Tetragonal NaFe2F6 from first principles

The starting structure is that of LiV2F6 (P42/mnm), with V replaced by Fe, and Li replaced by Na.

Method
VASP relaxed the atoms and the lattice in PBE+U, with PBE PAW potentials (F, Na_pv, Fe_pv), a 520 eV cutoff, Gaussian smearing of 0.05 eV, U = 5.3 eV on Fe d and 5×5×3 k-points along the computed cell's own vectors. r2SCAN was run once at that geometry, with no U, from the same starting spins. The spins are collinear and spin–orbit coupling is left out, so no moment has an orbital part. An atom's moment is the part within a sphere round it, so the atoms' moments needn't add up to the cell's. In a test, such moments on V to Ni lay typically 0.2 to 0.4 μB from measured ordered moments. In a test, a search of spin orders like the one below ended with antiparallel spins for three in four known antiferromagnets, and with parallel ones for seven in eight ferromagnets.

Computing times, on virtual CPUs of a shared server
Method | k-points | Work | Runs | Total CPU time
PBE+U (VASP) | 5×5×3 | 1 cell of 18 atoms, relaxed | 7 | 83 min
r2SCAN (VASP) | 5×5×3 | 1 cell of 18 atoms, fixed geometry | 1 | 47 min
A total includes any relaxation, mostly from another method's geometry, and further runs for band edges, spin states, other properties or references, whose cells and meshes can differ.

A machine-learned potential finds that the relaxed structure, once disturbed, distorts and gains about 32 meV per atom or more. The PBE+U formation energy is against the pure elements, each relaxed by the same method but with no U on Fe. It includes the fitted corrections of Wang et al. (2021) that the Materials Project uses: −0.462 eV for each F and −2.256 eV for each Fe. In a test on known compounds, such values lay typically 0.05 eV per atom from measured enthalpies, and over 0.18 in one case of ten. It doesn't show whether the crystal is stable against other compounds.

Results
Net spin moment of the 18-atom cell: PBE+U gives 0.00 μB, r2SCAN gives 0.00 μB
Formation energy: PBE+U gives −2.699 eV/atom
Volume: PBE+U gives 12.95 Å³ per atom

In PBE+U the state given has antiparallel spins that cancel, and a gap at the computed k-points. Its spins started with sizes of 5 μB on Fe. The crystal was first relaxed from a start with parallel spins, and two other patterns of signs were then tried at that geometry. The lower lay 26 meV per atom of Fe below the first state, so it was relaxed in its turn and is the one given. The first had parallel spins, with a net moment of 18.00 μB for this cell. An order that wasn't tried may lie lower. The relaxation kept the symmetry of the atoms and their starting spins. Any distortions of under 0.02 Å were then averaged out.

Structure
The crystal is tetragonal (P42/mnm). Its 18-atom cell in extended XYZ format, in Å:
18
Lattice="4.8962 0 0 0 4.8962 0 0 0 9.7264" pbc="T T T"
F 3.482 3.482 6.654
F 1.414 1.414 6.654
F 1.587 1.587 0
F 0.861 4.036 4.863
F 4.036 0.861 4.863
F 3.309 3.309 0
F 1.414 1.414 3.072
F 1.034 3.862 7.935
F 3.862 1.034 7.935
F 3.862 1.034 1.791
F 1.034 3.862 1.791
F 3.482 3.482 3.072
Na 2.448 2.448 4.863
Na 0 0 0
Fe 0 0 6.503
Fe 2.448 2.448 1.64
Fe 2.448 2.448 8.086
Fe 0 0 3.223

Spin moments in μB, in the same order of atoms:
PBE+U: 0.00 0.00 −0.09 0.09 0.09 −0.09 0.00 0.00 0.00 0.00 0.00 0.00 0.00 0.00 4.14 −4.14 −4.14 4.14
r2SCAN: 0.01 0.01 −0.12 0.11 0.11 −0.12 0.01 −0.01 −0.01 −0.01 −0.01 0.01 0.00 0.00 4.02 −4.02 −4.02 4.02